Relaxed structures: TeO2

In TeO2, every Te atom was replaced by S or Se. Each began in the structure of TeO2, and the atoms and the lattice relaxed within its symmetry.

TeO2 (P212121), relaxed in rev-vdW-DF2 (VASP):
{"group": "P2_12_12_1", "cell": {"a": 4.261, "b": 4.991, "c": 8.471}, "sites": [["O", "4a", 0.1906, 0.2215, 0.2098], ["O", "4a", 0.2313, 0.3583, 0.5399], ["Te", "4a", 0.1554, 0.0254, 0.3987]]}

SeO2 (P212121), relaxed in PBEsol (our DFT code) (doubtful):
{"group": "P2_12_12_1", "cell": {"a": 4.293, "b": 5.232, "c": 7.926}, "sites": [["O", "4a", 0.171, 0.2088, 0.212], ["O", "4a", 0.246, 0.3561, 0.5393], ["Se", "4a", 0.1408, 0.0774, 0.3989]]}

SeO2 (P212121), relaxed in r2SCAN (our DFT code):
{"group": "P2_12_12_1", "cell": {"a": 4.35, "b": 5.196, "c": 8.084}, "sites": [["O", "4a", 0.1891, 0.2023, 0.2194], ["O", "4a", 0.2228, 0.6445, 0.035], ["Se", "4a", 0.1645, 0.0779, 0.4023]]}
